Relaxed structures: SrYAuSe3

In SrYAuSe3, a fraction x of the Se atoms was replaced by S. Every composition used one cell of 12 atoms with 6 of these sites, and the atoms and the lattice relaxed.

SrYAuSe3 (P21/m), relaxed in PBEsol (VASP):
{"group": "P2_1/m", "cell": {"a": 8.183, "b": 4.085, "c": 9.287, "beta": 104.34}, "sites": [["Au", "2e", 0.1006, 0.75, 0.5891], ["Se", "2e", 0.0855, 0.75, 0.8665], ["Se", "2e", 0.2757, 0.25, 0.5216], ["Se", "2e", 0.4342, 0.25, 0.1512], ["Sr", "2e", 0.2046, 0.75, 0.2545], ["Y", "2e", 0.3189, 0.25, 0.8335]]}

SrYAuSe3 (P21/m), relaxed in r2SCAN (VASP):
{"group": "P2_1/m", "cell": {"a": 8.39, "b": 4.138, "c": 9.345, "beta": 104.61}, "sites": [["Au", "2e", 0.1089, 0.75, 0.5795], ["Se", "2e", 0.0915, 0.75, 0.861], ["Se", "2e", 0.2764, 0.25, 0.5179], ["Se", "2e", 0.4343, 0.25, 0.1499], ["Sr", "2e", 0.201, 0.75, 0.2454], ["Y", "2e", 0.3217, 0.25, 0.831]]}

SrYAuSe3 (P21/m), relaxed in SOGGA11 (VASP):
{"group": "P2_1/m", "cell": {"a": 8.599, "b": 4.161, "c": 9.307, "beta": 104.21}, "sites": [["Au", "2e", 0.0941, 0.75, 0.5872], ["Se", "2e", 0.1026, 0.75, 0.8724], ["Se", "2e", 0.2539, 0.25, 0.5178], ["Se", "2e", 0.4377, 0.25, 0.1561], ["Sr", "2e", 0.1881, 0.75, 0.2383], ["Y", "2e", 0.3262, 0.25, 0.8369]]}

SrYAuSe2S (Pm), unstable to distortion according to a learned potential, relaxed in PBEsol (VASP):
{"group": "Pm", "cell": {"a": 8.261, "b": 4.044, "c": 9.054, "beta": 104.18}, "sites": [["Au", "1a", 0.8946, 0, 0.41], ["Au", "1b", 0.1051, 0.5, 0.5837], ["S", "1a", 0.2562, 0, 0.5169], ["S", "1a", 0.9057, 0, 0.1381], ["Se", "1a", 0.4365, 0, 0.1538], ["Se", "1b", 0.0959, 0.5, 0.8719], ["Se", "1b", 0.5671, 0.5, 0.841], ["Se", "1b", 0.7268, 0.5, 0.4849], ["Sr", "1a", 0.8093, 0, 0.7593], ["Sr", "1b", 0.1949, 0.5, 0.2485], ["Y", "1a", 0.3232, 0, 0.8266], ["Y", "1b", 0.6845, 0.5, 0.1654]]}

SrYAuSe2S (Pm), unstable to distortion according to a learned potential, relaxed in r2SCAN (VASP):
{"group": "Pm", "cell": {"a": 8.411, "b": 4.097, "c": 9.16, "beta": 104.49}, "sites": [["Au", "1a", 0.8882, 0, 0.4177], ["Au", "1b", 0.1131, 0.5, 0.5741], ["S", "1a", 0.2596, 0, 0.5167], ["S", "1a", 0.9026, 0, 0.1433], ["Se", "1a", 0.4362, 0, 0.152], ["Se", "1b", 0.0976, 0.5, 0.8655], ["Se", "1b", 0.5672, 0.5, 0.8443], ["Se", "1b", 0.7251, 0.5, 0.4866], ["Sr", "1a", 0.8088, 0, 0.7638], ["Sr", "1b", 0.1943, 0.5, 0.2424], ["Y", "1a", 0.3244, 0, 0.8257], ["Y", "1b", 0.6829, 0.5, 0.168]]}

SrYAuSe2S (Pm), unstable to distortion according to a learned potential, relaxed in SOGGA11 (VASP):
{"group": "Pm", "cell": {"a": 8.547, "b": 4.116, "c": 9.203, "beta": 104.24}, "sites": [["Au", "1a", 0.9023, 0, 0.4088], ["Au", "1b", 0.0997, 0.5, 0.5828], ["S", "1a", 0.246, 0, 0.5211], ["S", "1a", 0.8929, 0, 0.1347], ["Se", "1a", 0.4373, 0, 0.1554], ["Se", "1b", 0.1049, 0.5, 0.8731], ["Se", "1b", 0.5654, 0.5, 0.8403], ["Se", "1b", 0.745, 0.5, 0.485], ["Sr", "1a", 0.8153, 0, 0.7641], ["Sr", "1b", 0.1853, 0.5, 0.241], ["Y", "1a", 0.3267, 0, 0.8309], ["Y", "1b", 0.6792, 0.5, 0.1627]]}

Sr2Y2Au2Se3S3 (Pm), unstable to distortion according to a learned potential, relaxed in PBEsol (VASP):
{"group": "Pm", "cell": {"a": 8.302, "b": 4.024, "c": 8.973, "beta": 104.46}, "sites": [["Au", "1a", 0.8882, 0, 0.4162], ["Au", "1b", 0.1085, 0.5, 0.586], ["S", "1a", 0.2563, 0, 0.5171], ["S", "1b", 0.0972, 0.5, 0.8614], ["S", "1b", 0.7411, 0.5, 0.4839], ["Se", "1a", 0.4345, 0, 0.1584], ["Se", "1a", 0.9093, 0, 0.1298], ["Se", "1b", 0.563, 0.5, 0.841], ["Sr", "1a", 0.8089, 0, 0.7552], ["Sr", "1b", 0.1992, 0.5, 0.251], ["Y", "1a", 0.3155, 0, 0.829], ["Y", "1b", 0.6782, 0.5, 0.1711]]}

Sr2Y2Au2Se3S3 (Pm), unstable to distortion according to a learned potential, relaxed in r2SCAN (VASP):
{"group": "Pm", "cell": {"a": 8.447, "b": 4.079, "c": 9.076, "beta": 104.75}, "sites": [["Au", "1a", 0.8814, 0, 0.4245], ["Au", "1b", 0.1152, 0.5, 0.5783], ["S", "1a", 0.2588, 0, 0.5158], ["S", "1b", 0.0999, 0.5, 0.8564], ["S", "1b", 0.7388, 0.5, 0.4846], ["Se", "1a", 0.4344, 0, 0.1559], ["Se", "1a", 0.9066, 0, 0.1356], ["Se", "1b", 0.5631, 0.5, 0.8432], ["Sr", "1a", 0.8092, 0, 0.7608], ["Sr", "1b", 0.1991, 0.5, 0.2455], ["Y", "1a", 0.3168, 0, 0.8269], ["Y", "1b", 0.6768, 0.5, 0.1725]]}

Sr2Y2Au2Se3S3 (Pm), unstable to distortion according to a learned potential, relaxed in SOGGA11 (VASP):
{"group": "Pm", "cell": {"a": 8.537, "b": 4.094, "c": 9.15, "beta": 104.43}, "sites": [["Au", "1a", 0.8958, 0, 0.4164], ["Au", "1b", 0.1025, 0.5, 0.588], ["S", "1a", 0.245, 0, 0.5193], ["S", "1b", 0.1076, 0.5, 0.8636], ["S", "1b", 0.7516, 0.5, 0.4792], ["Se", "1a", 0.4342, 0, 0.1583], ["Se", "1a", 0.8998, 0, 0.1281], ["Se", "1b", 0.5629, 0.5, 0.8411], ["Sr", "1a", 0.8165, 0, 0.7597], ["Sr", "1b", 0.191, 0.5, 0.2474], ["Y", "1a", 0.3194, 0, 0.8315], ["Y", "1b", 0.6738, 0.5, 0.1675]]}

Sr2Y2Au2SeS5 (Pm), relaxed in PBEsol (VASP):
{"group": "Pm", "cell": {"a": 8.179, "b": 3.977, "c": 8.835, "beta": 104.17}, "sites": [["Au", "1a", 0.8884, 0, 0.4171], ["Au", "1b", 0.1124, 0.5, 0.5845], ["S", "1a", 0.2642, 0, 0.5121], ["S", "1a", 0.9014, 0, 0.1337], ["S", "1b", 0.1, 0.5, 0.8637], ["S", "1b", 0.5639, 0.5, 0.8469], ["S", "1b", 0.7376, 0.5, 0.4854], ["Se", "1a", 0.4344, 0, 0.1598], ["Sr", "1a", 0.8059, 0, 0.7639], ["Sr", "1b", 0.1861, 0.5, 0.2379], ["Y", "1a", 0.3254, 0, 0.8286], ["Y", "1b", 0.6803, 0.5, 0.1663]]}

Sr2Y2Au2SeS5 (Pm), relaxed in r2SCAN (VASP):
{"group": "Pm", "cell": {"a": 8.304, "b": 4.029, "c": 8.957, "beta": 104.53}, "sites": [["Au", "1a", 0.8829, 0, 0.4278], ["Au", "1b", 0.1185, 0.5, 0.5762], ["S", "1a", 0.268, 0, 0.5122], ["S", "1a", 0.8998, 0, 0.1386], ["S", "1b", 0.101, 0.5, 0.858], ["S", "1b", 0.5639, 0.5, 0.8493], ["S", "1b", 0.7341, 0.5, 0.4848], ["Se", "1a", 0.4344, 0, 0.1564], ["Sr", "1a", 0.8049, 0, 0.7681], ["Sr", "1b", 0.1872, 0.5, 0.2338], ["Y", "1a", 0.3256, 0, 0.8269], ["Y", "1b", 0.6798, 0.5, 0.1679]]}

Sr2Y2Au2SeS5 (Pm), relaxed in SOGGA11 (VASP):
{"group": "Pm", "cell": {"a": 8.407, "b": 4.044, "c": 9.024, "beta": 104.17}, "sites": [["Au", "1a", 0.8952, 0, 0.414], ["Au", "1b", 0.1038, 0.5, 0.5868], ["S", "1a", 0.2514, 0, 0.5163], ["S", "1a", 0.8934, 0, 0.1316], ["S", "1b", 0.1088, 0.5, 0.8663], ["S", "1b", 0.5629, 0.5, 0.847], ["S", "1b", 0.7486, 0.5, 0.4809], ["Se", "1a", 0.4349, 0, 0.1598], ["Sr", "1a", 0.8135, 0, 0.7649], ["Sr", "1b", 0.1821, 0.5, 0.2377], ["Y", "1a", 0.3283, 0, 0.8321], ["Y", "1b", 0.6771, 0.5, 0.1625]]}

SrYAuS3 (P21/m), relaxed in r2SCAN (VASP):
{"group": "P2_1/m", "cell": {"a": 8.178, "b": 4.001, "c": 8.943, "beta": 104.69}, "sites": [["Au", "2e", 0.1201, 0.75, 0.5733], ["S", "2e", 0.0977, 0.75, 0.858], ["S", "2e", 0.2759, 0.25, 0.5153], ["S", "2e", 0.4361, 0.25, 0.1487], ["Sr", "2e", 0.1987, 0.75, 0.2335], ["Y", "2e", 0.3251, 0.25, 0.8316]]}

SrYAuS3 (P21/m), relaxed in SOGGA11 (VASP):
{"group": "P2_1/m", "cell": {"a": 8.307, "b": 4.017, "c": 8.98, "beta": 104.11}, "sites": [["Au", "2e", 0.106, 0.75, 0.5857], ["S", "2e", 0.1065, 0.75, 0.8675], ["S", "2e", 0.2568, 0.25, 0.5176], ["S", "2e", 0.4371, 0.25, 0.1522], ["Sr", "2e", 0.1884, 0.75, 0.2346], ["Y", "2e", 0.3293, 0.25, 0.8368]]}
